Relaxed structures: Cd5SSe4

In Cd5SSe4, one Cd atom in 15 (site 2 of 5) was replaced by Ag, In or Sb. All runs used one cell of 30 atoms, in which the atoms and the lattice relaxed.

Cd5SSe4 (Cm), relaxed in PBEsol (VASP):
{"group": "Cm", "cell": {"a": 7.395, "b": 4.269, "c": 17.609, "beta": 98.09}, "sites": [["Cd", "2a", 0.001, 0, 0.0032], ["Cd", "2a", 0.1001, 0.5, 0.8001], ["Cd", "2a", 0.199, 0, 0.5969], ["Cd", "2a", 0.298, 0.5, 0.3935], ["Cd", "2a", 0.4022, 0, 0.2065], ["S", "2a", 0.4506, 0, 0.3515], ["Se", "2a", 0.0514, 0, 0.1543], ["Se", "2a", 0.1502, 0.5, 0.9511], ["Se", "2a", 0.2493, 0, 0.748], ["Se", "2a", 0.3483, 0.5, 0.5449]]}

Cd5SSe4 (Cm), relaxed in r2SCAN+D4 (VASP):
{"group": "Cm", "cell": {"a": 7.43, "b": 4.289, "c": 17.695, "beta": 98.08}, "sites": [["Cd", "2a", 0.0978, 0.5, 0.7936], ["Cd", "2a", 0.202, 0, 0.6064], ["Cd", "2a", 0.301, 0.5, 0.4031], ["Cd", "2a", 0.4, 0, 0.1999], ["Cd", "2a", 0.4991, 0.5, 0.9968], ["S", "2a", 0.0494, 0.5, 0.6485], ["Se", "2a", 0.1517, 0, 0.455], ["Se", "2a", 0.2507, 0.5, 0.252], ["Se", "2a", 0.3498, 0, 0.0489], ["Se", "2a", 0.4486, 0.5, 0.8458]]}

Ag substituting for Cd (site 2 of 5) in Cd5SSe4 (Cm), 1 in 15, spin-polarized, relaxed in PBEsol (VASP):
30
Lattice="0.0002 -7.3764 -0.0094 -6.3884 3.6883 0.0188 2.1679 -1.2516 -17.3848" pbc="T T T"
Cd 0.031 -4.966 -17.353
Cd 2.137 -1.234 -17.365
Cd -2.073 -1.232 -17.344
Se 0.028 -4.932 -14.712
Se -2.103 -1.246 -14.703
Se -4.231 2.443 -14.701
Cd -4.231 -2.479 -13.792
Cd 0.031 -2.473 -13.802
Cd -2.099 1.212 -13.793
S -4.234 -2.473 -11.264
S 0.025 -2.473 -11.274
S -2.104 1.215 -11.265
Cd -2.103 -3.703 -10.529
Cd -4.233 -0.015 -10.519
Cd 0.027 -0.016 -10.528
Se -2.107 -3.707 -7.895
Se -4.231 -0.009 -7.886
Se 0.019 -0.011 -7.893
Cd 0.032 -4.927 -6.969
Cd -2.105 -1.252 -6.96
Cd -4.239 2.447 -6.946
Se -0.023 -4.946 -4.358
Se -2.116 -1.195 -4.348
Se -4.217 2.435 -4.331
Cd -4.242 -2.462 -3.494
Cd 0.011 -2.471 -3.503
Ag -2.12 1.224 -3.494
Se -4.266 -2.452 -0.851
Se -0.009 -2.456 -0.86
Se -2.142 1.237 -0.904

In substituting for Cd (site 2 of 5) in Cd5SSe4 (Cm), 1 in 15, spin-polarized, relaxed in PBEsol (VASP):
30
Lattice="-0.0005 -7.4252 0.0003 -6.4297 3.7122 -0.0007 2.1419 -1.2366 -17.4932" pbc="T T T"
Cd -0.002 -4.928 -17.401
Cd -2.163 -1.248 -17.402
Cd -4.27 2.465 -17.402
Se -0.001 -4.954 -14.779
Se -2.14 -1.235 -14.779
Se -4.291 2.478 -14.779
Cd -4.283 -2.472 -13.869
Cd -0.001 -2.48 -13.869
Cd -2.149 1.241 -13.87
S -4.287 -2.474 -11.341
S -0.001 -2.475 -11.341
S -2.144 1.238 -11.341
Cd -2.144 -3.712 -10.636
Cd -4.287 0 -10.636
Cd 0 0 -10.638
Se -2.145 -3.71 -7.972
Se -4.289 0 -7.972
Se 0 0 -7.974
Cd -0.004 -4.951 -7.102
Cd -2.144 -1.234 -7.102
Cd -4.286 2.474 -7.101
Se 0.009 -4.946 -4.422
Se -2.142 -1.248 -4.423
Se -4.297 2.481 -4.422
Cd -4.286 -2.475 -3.468
Cd 0 -2.476 -3.468
In -2.144 1.238 -3.494
Se -4.287 -2.475 -0.844
Se 0 -2.475 -0.844
Se -2.144 1.238 -0.833

Sb substituting for Cd (site 2 of 5) in Cd5SSe4 (Cm), 1 in 15, spin-polarized, relaxed in PBEsol (VASP):
30
Lattice="0.0492 -7.3869 -0.0267 -6.4711 3.7361 0.0534 2.2667 -1.3087 -17.643" pbc="T T T"
Cd 0.147 -4.885 -17.494
Cd -2.118 -1.336 -17.468
Cd -4.146 2.394 -17.517
Se 0.128 -4.956 -14.873
Se -4.211 2.431 -14.877
Se -2.065 -1.284 -14.846
Cd 0.11 -2.49 -13.969
Cd -2.076 1.199 -13.961
Cd -4.211 -2.501 -13.942
S -4.189 -2.493 -11.415
S 0.113 -2.513 -11.442
S -2.066 1.193 -11.432
Cd -2.037 -3.73 -10.72
Cd -4.21 -0.022 -10.693
Cd 0.077 -0.045 -10.724
Se -2.013 -3.746 -8.065
Se 0.087 -0.05 -8.081
Se -4.184 -0.034 -8.038
Cd 0.144 -4.978 -7.181
Cd -2.039 -1.287 -7.154
Cd -4.231 2.443 -7.191
Se 0.067 -5.022 -4.533
Se -2.039 -1.198 -4.506
Se -4.498 2.597 -4.52
Cd -0.017 -2.592 -3.563
Cd -4.185 -2.34 -3.536
Sb -2.409 1.391 -3.282
Se 0.026 -2.478 -0.912
Se -4.263 -2.435 -0.885
Se -2.182 1.26 -0.511

Sb substituting for Cd (site 2 of 5) in Cd5SSe4 (Cm), 1 in 15, spin-polarized, relaxed in r2SCAN+D4 (VASP):
30
Lattice="0.0072 -7.4228 -0.0777 -6.4392 3.7177 0.1553 2.4628 -1.4219 -17.8382" pbc="T T T"
Cd 2.334 -1.347 -17.776
Cd 0.14 -4.864 -17.669
Cd -2.15 -1.394 -17.592
Se 0.189 -5.011 -15.042
Se -1.997 -1.364 -14.965
Se -4.093 2.363 -14.965
Cd 0.208 -2.545 -14.106
Cd -1.943 1.122 -14.059
Cd -4.124 -2.613 -14.028
S 0.231 -2.6 -11.57
S -4.065 -2.606 -11.492
S -1.89 1.091 -11.517
Cd -1.908 -3.865 -10.844
Cd -4.039 -0.12 -10.766
Cd 0.256 -0.148 -10.759
Se -1.868 -3.916 -8.185
Se 0.331 -0.191 -8.099
Se -3.975 -0.13 -8.107
Cd 0.342 -5.099 -7.363
Cd -1.845 -1.452 -7.285
Cd -3.949 2.28 -7.042
Se 0.196 -5.068 -4.731
Se -1.945 -1.341 -4.653
Se -4.147 2.394 -4.298
Cd 0.074 -2.681 -3.651
Cd -4.073 -2.429 -3.573
Sb -2.098 1.212 -3.097
Se -0.19 -2.372 -0.986
Se -4.473 -2.355 -0.908
Se -2.424 1.399 -0.388
